Computed properties of In4Sn4Bi3Sb (P3m1)

This crystal was derived from InSnSb (P3m1) by replacing 75% of the Sb by Bi in an ordered pattern.

r2SCAN: meta-GGA DFT (VASP), gave the structure
HSE06: hybrid DFT (VASP), at the r2SCAN geometry
PBEsol: plane-wave DFT (GPAW), relaxed for itself
MACE-MPA-0: machine-learned potential, relaxed for itself

Computing times, on virtual CPUs of a shared Intel Xeon server
Method | k-points | One run
r2SCAN (VASP) | 6×4×4 | not given
PBEsol (GPAW) | 6×4×4 | 2 min on 6 CPUs
HSE06 (VASP) | 6×4×4 | not given
MACE-MPA-0 | n/a | under 1 s on 1 CPU
One run is the wall time to compute the 12-atom cell from scratch, at fixed geometry with those k-points, plus any analysis of its bands, orbitals and charges, which differs between methods. HSE06 (VASP) takes its exact exchange from every second k-point along each axis.

HSE06 tends to make a metal's bands too wide and its moments too large, so a GGA is often nearer to measurement. The density of states is a broadened average over interpolated bands, and can be 20% or more from the value at the Fermi level itself.

The crystal is trigonal (P3m1). Its primitive cell in extended XYZ format, in Å:
12
Lattice="0 0 5.4563 8.8011 0 0 -4.4005 7.6219 0" pbc="T T T"
In 4.401 7.553 0.069
In 6.541 3.846 0.069
In 4.401 0 0.11
In 2.26 3.846 0.069
Sn 0 2.541 1.844
Sn -2.24 6.329 1.944
Sn 4.401 2.587 1.944
Sn 2.24 6.329 1.944
Bi 2.178 1.283 3.603
Bi 0 5.055 3.603
Bi 6.623 1.283 3.603
Sb 4.401 5.081 3.606

Property | r2SCAN | HSE06 | PBEsol | MACE-MPA-0
Formation energy (eV/atom) | 0.040 | n/a | 0.023 | 0.025
Volume per atom (Å³) | 30.50 | n/a | 29.12 | 30.91
Density of states within 0.4 eV of E_F (states/eV per atom) | 0.42 | 0.36 | 0.46 | n/a

It has no band gap in r2SCAN, and the states at the Fermi level are mainly Sn p, In p and Bi p. It has none in HSE06 either.

At 0 K, MACE-MPA-0 finds almost no stiffness against one strain. In r2SCAN it is unstable against its elements.